Relaxed structures: PtPdSe4

In PtPdSe4, every Se atom was replaced by S or Te. Each began in the structure of PtPdSe4, and the atoms and the lattice relaxed within its symmetry.

PtPdS4 (P21/c), relaxed in r2SCAN+rVV10:
{"group": "P2_1/c", "cell": {"a": 5.454, "b": 5.539, "c": 7.776, "beta": 91.46}, "sites": [["Pd", "2a", 0, 0, 0], ["Pt", "2d", 0.5, 0, 0.5], ["S", "4e", 0.1047, 0.1106, 0.4194], ["S", "4e", 0.3927, 0.613, 0.4193]]}

PtPdS4 (P21/c), relaxed in rVV10:
{"group": "P2_1/c", "cell": {"a": 5.553, "b": 5.634, "c": 7.816, "beta": 91.57}, "sites": [["Pd", "2a", 0, 0, 0], ["Pt", "2d", 0.5, 0, 0.5], ["S", "4e", 0.1045, 0.1102, 0.4183], ["S", "4e", 0.3928, 0.6126, 0.418]]}

PtPdS4 (P21/c), held on the lattice of PtPdSe4, relaxed in r2SCAN+rVV10:
{"group": "P2_1/c", "cell": {"a": 5.734, "b": 5.875, "c": 8.0, "beta": 90.77}, "sites": [["Pd", "2a", 0, 0, 0], ["Pt", "2d", 0.5, 0, 0.5], ["S", "4e", 0.1145, 0.1144, 0.4351], ["S", "4e", 0.3875, 0.6194, 0.4354]]}

PtPdS4 (P21/c), held on the lattice of PtPdSe4, relaxed in rVV10:
{"group": "P2_1/c", "cell": {"a": 5.871, "b": 6.006, "c": 7.945, "beta": 90.79}, "sites": [["Pd", "2a", 0, 0, 0], ["Pt", "2d", 0.5, 0, 0.5], ["S", "4e", 0.1144, 0.1131, 0.4335], ["S", "4e", 0.3882, 0.6186, 0.4339]]}
